Relaxed structures: GaS

Sheets with different numbers of (0001) layers were taken from layered GaS, stacked as in the bulk. Each sheet stands free in vacuum, and its atoms and in-plane lattice relaxed.

GaS (P-6m2), relaxed in PBE+D3(BJ) (GPAW):
{"group": "P-6m2", "cell": {"a": 3.608, "c": 15.381}, "sites": [["Ga", "2g", 0, 0, 0.0798], ["Ga", "2i", "2/3", "1/3", 0.4202], ["S", "2h", "1/3", "2/3", 0.3487], ["S", "2i", "2/3", "1/3", 0.1513]]}

A sheet of GaS (P-6m2), 1 layer, relaxed in PBE+D3(BJ) (GPAW):
4
Lattice="3.6057 0 0 -1.8029 3.1226 0 0 0 17.6537" pbc="T T F"
S 1.803 1.041 6.491
Ga 0 0 7.597
Ga 0 0 10.056
S 1.803 1.041 11.162

A sheet of GaS (P-6m2), 2 layers, relaxed in PBE+D3(BJ) (GPAW):
8
Lattice="3.6058 0 0 -1.8029 3.1227 0 0 0 25.3518" pbc="T T F"
S 1.803 1.041 6.479
Ga 0 0 7.584
Ga 0 0 10.042
S 1.803 1.041 11.143
S 0 2.082 14.208
Ga 1.803 1.041 15.309
Ga 1.803 1.041 17.767
S 0 2.082 18.873

A sheet of GaS (P-6m2), 3 layers, relaxed in PBE+D3(BJ) (GPAW):
12
Lattice="3.6067 0 0 -1.8033 3.1235 0 0 0 33.0492" pbc="T T F"
S 1.803 1.041 6.495
Ga 0 0 7.6
Ga 0 0 10.057
S 1.803 1.041 11.157
S 0 2.082 14.197
Ga 1.803 1.041 15.297
Ga 1.803 1.041 17.752
S 0 2.082 18.852
S 1.803 1.041 21.892
Ga 0 0 22.992
Ga 0 0 25.45
S 1.803 1.041 26.554

A sheet of GaS (P-6m2), 4 layers, relaxed in PBE+D3(BJ) (GPAW):
16
Lattice="3.6072 0 0 -1.8036 3.124 0 0 0 40.7474" pbc="T T F"
S 1.804 1.041 6.524
Ga 0 0 7.628
Ga 0 0 10.086
S 1.804 1.041 11.185
S 0 2.083 14.215
Ga 1.804 1.041 15.314
Ga 1.804 1.041 17.769
S 0 2.083 18.867
S 1.804 1.041 21.88
Ga 0 0 22.978
Ga 0 0 25.433
S 1.804 1.041 26.531
S 0 2.083 29.561
Ga 1.804 1.041 30.661
Ga 1.804 1.041 33.119
S 0 2.083 34.223
